Relaxed structures: WMoS2Te2

In strained WMoS2Te2, one S atom in 8 was replaced by P, Br or Sb. All runs used one cell of 24 atoms, in which the atoms and the lattice normal to the strained plane relaxed.

P substituting for S in WMoS2Te2 (P-6m2), under -1.6% of biaxial strain in the (0001) plane (on the ordered crystal's own axes), 1 in 8, spin-polarized, relaxed in rVV10:
{"group": "P3m1", "cell": {"a": 6.688, "c": 13.332}, "sites": [["Mo", "1b", "1/3", "2/3", 0.4978], ["Mo", "3d", 0.3342, 0.1671, 0.4993], ["P", "1c", "2/3", "1/3", 0.3822], ["S", "1c", "2/3", "1/3", 0.614], ["S", "3d", 0.1663, 0.3325, 0.3841], ["S", "3d", 0.1684, 0.3367, 0.6137], ["Te", "1b", "1/3", "2/3", 0.1471], ["Te", "1b", "1/3", "2/3", 0.8552], ["Te", "3d", 0.3335, 0.1667, 0.8548], ["Te", "3d", 0.3336, 0.1668, 0.1477], ["W", "1c", "2/3", "1/3", 0.0014], ["W", "3d", 0.1664, 0.3327, 0.0012]]}

Br substituting for S in WMoS2Te2 (P-6m2), under -1.6% of biaxial strain in the (0001) plane (on the ordered crystal's own axes), 1 in 8, relaxed in rVV10:
{"group": "P3m1", "cell": {"a": 6.688, "c": 13.549}, "sites": [["Br", "1c", "2/3", "1/3", 0.3692], ["Mo", "1b", "1/3", "2/3", 0.5038], ["Mo", "3d", 0.3217, 0.1608, 0.5038], ["S", "1c", "2/3", "1/3", 0.6108], ["S", "3d", 0.166, 0.3321, 0.6178], ["S", "3d", 0.1666, 0.3331, 0.3907], ["Te", "1b", "1/3", "2/3", 0.1425], ["Te", "1b", "1/3", "2/3", 0.8545], ["Te", "3d", 0.3322, 0.1661, 0.1408], ["Te", "3d", 0.3334, 0.1667, 0.8555], ["W", "1c", "2/3", "1/3", 0.9986], ["W", "3d", 0.1676, 0.3351, 0.9983]]}
